Relaxed structures: Si3CGe2

In Si3CGe2, every Si atom was replaced by Sn or Pb. Each began in the structure of Si3CGe2, and the atoms and the lattice relaxed within its symmetry.

Sn3CGe2 (I-4m2), relaxed in PBE (GPAW):
{"group": "I-4m2", "cell": {"a": 4.106, "c": 17.675}, "sites": [["C", "2d", 0, 0.5, 0.75], ["Ge", "4f", 0, 0.5, 0.0921], ["Sn", "2a", 0, 0, 0], ["Sn", "4e", 0, 0, 0.3149]]}

Pb3CGe2 (I-4m2), relaxed in PBE (GPAW):
{"group": "I-4m2", "cell": {"a": 4.252, "c": 18.646}, "sites": [["C", "2d", 0, 0.5, 0.75], ["Ge", "4f", 0, 0.5, 0.0913], ["Pb", "2a", 0, 0, 0], ["Pb", "4e", 0, 0, 0.3153]]}
